CaAu3Sn3 (P21/m)

The starting structure is a calculated one from the Alexandria database (agm005899664).

Our DFT code relaxed the cell in r2SCAN, with our DFT code's soft PAW datasets, plane waves to 500 eV, Gaussian smearing of 0.1 eV. A copy was also relaxed with PBEsol (our DFT code) and the machine-learned potential PET-MAD-S 1.6.

Computing times, on virtual CPUs of a shared AMD EPYC server
Method | k-points | One run
r2SCAN (our DFT code) | 4×7×4 | 80 s on 2 CPUs
r2SCAN (VASP) | 4×7×4 | not given
PBEsol (our DFT code) | 4×7×4 | 98 s on 1 CPU
r2SCAN+SOC (our DFT code) | 4×7×4 | 82 s on 8 CPUs
HSE06 (our DFT code) | 4×7×4 | 68 s on 12 CPUs
PET-MAD-S 1.6 | n/a | under 1 s on 1 CPU
One run is the wall time to compute the 14-atom cell from scratch, at fixed geometry with those k-points, plus any analysis of its bands, orbitals and charges, which differs between methods.

The density of states is a broadened average over interpolated bands, and can be 20% or more from the value at the Fermi level itself.

The crystal is monoclinic (P21/m). Its primitive cell in extended XYZ format, in Å:
14
Lattice="9.2827 0 0.2658 0 4.6884 0 -4.0058 0 7.5126" pbc="T T T"
Ca 0.317 3.516 2.698
Ca 4.96 1.172 5.081
Sn -1.792 3.516 7.327
Sn 7.069 1.172 0.451
Sn 2.012 3.516 6.02
Sn 3.265 1.172 1.758
Sn 5.889 3.516 2.297
Sn -0.612 1.172 5.482
Au -2.222 3.516 4.585
Au 7.499 1.172 3.193
Au 3.454 3.516 3.591
Au 1.823 1.172 4.187
Au 4.723 3.516 7.056
Au 0.554 1.172 0.722

At 0 K, PBEsol finds a vibration that is very soft or unstable.

Property | Method and value
Formation energy (eV/atom) | r2SCAN gives −0.347, PBEsol gives −0.397, PET-MAD-S 1.6 gives −0.339
Volume per atom (Å³) | r2SCAN gives 23.71, PBEsol gives 22.86, PET-MAD-S 1.6 gives 23.76
Bulk modulus (GPa) | PBEsol gives 59, PET-MAD-S 1.6 gives 50
Density of states within 0.4 eV of E_F (states/eV per atom) | r2SCAN gives 0.38, PBEsol gives 0.39
Highest phonon at Γ (cm⁻¹) | PBEsol gives 175, PET-MAD-S 1.6 gives 164

It has no band gap in r2SCAN. It has none in HSE06 either.